Computed properties of Nb2MnCl6 (C2/m)

Nb2MnCl6 was derived from V2MnCl6 (C2/m) by replacing V by Nb.

The geometry is from r2SCAN+rVV10 (our DFT code, 500 eV cutoff) under symmetry constraints. Single-point runs followed with the hybrid HSE06 (our DFT code). Values from rVV10 (our DFT code) follow a separate relaxation.

Computing times, on virtual CPUs of a shared AMD EPYC server
Method | k-points | One run
r2SCAN+rVV10 (our DFT code) | 8×4×8 | 2.9 min on 2 CPUs
r2SCAN+rVV10 (VASP) | 8×4×8 | not given
rVV10 (our DFT code) | 8×4×8 | 2.5 min on 1 CPU
r2SCAN+rVV10 (our DFT code, second run) | 8×4×8 | 94 s on 2 CPUs
HISS (our DFT code) | 5×3×5 | 2 min on 4 CPUs
HSE06 (our DFT code) | 8×4×8 | 3.2 min on 12 CPUs
PBEsol+DMFT (w2dynamics) | 10×6×10 | not given
One run is the wall time to compute the 9-atom cell from scratch, at fixed geometry with those k-points, plus any analysis of its bands, orbitals and charges, which differs between methods. DMFT's k-points and times are for primitive cells, which can have fewer atoms, and one run covers its bands and all the iterations of its loop.

The formation energy's elemental references include antiferromagnetic fcc Mn. HSE06 tends to make a metal's bands too wide and its moments too large, so a GGA is often nearer to measurement. The density of states is a broadened average over interpolated bands, and can be 20% or more from the value at the Fermi level itself. Bulk Nb2MnCl6 was computed with parallel spins. At its relaxed geometry under rVV10, the lower of two antiparallel starts ends within 15 meV per magnetic atom, so the true order is left open.

data_Nb2MnCl6
_symmetry_space_group_name_H-M 'C2/m'
_symmetry_Int_Tables_number 12
_cell_length_a 15.801
_cell_length_b 3.407
_cell_length_c 7.398
_cell_angle_alpha 90
_cell_angle_beta 107.91
_cell_angle_gamma 90
loop_
_atom_site_label
_atom_site_fract_x
_atom_site_fract_y
_atom_site_fract_z
Cl1 0.168 0 0.1007
Cl2 0.1584 0 0.6086
Cl3 0.5127 0 0.256
Nb1 0.3127 0 0.6114
Mn1 0 0 0

At 0 K, rVV10 finds no imaginary vibration at the zone centre.

Formation energy (eV/atom): r2SCAN+rVV10 gives −1.502, rVV10 gives −1.267
Spin moment per atom (μB): r2SCAN+rVV10 gives 0.53, HSE06 gives 0.53, rVV10 gives 0.53
Volume per atom (Å³): r2SCAN+rVV10 gives 21.06, rVV10 gives 21.48
Density of states at E_F (states/eV per atom): r2SCAN+rVV10 gives 0.36, HSE06 gives 0.18, rVV10 gives 0.26

It has no band gap in r2SCAN+rVV10, and the states at the Fermi level are mainly Nb d and Mn d. It has none in HSE06 either. With 11×6×11 k-points in place of 8×4×8, r2SCAN+rVV10 gives a density of states at E_F of 0.31 states/eV per atom. Dynamical mean-field theory (PBEsol+DMFT in w2dynamics; U = 6.8 eV and J = 0.76 eV on Mn d; U = 3.1 eV and J = 0.48 eV on Nb d; a static U of 4 eV on Cl p) describes the paramagnet at 600 K. Such results depend on U and J, and some true Mott insulators stay metals. The paramagnet is a metal whose carriers scatter off the localised d electrons of Mn, so no mass enhancement is given. It has unscreened d moments of up to 4.9 μB.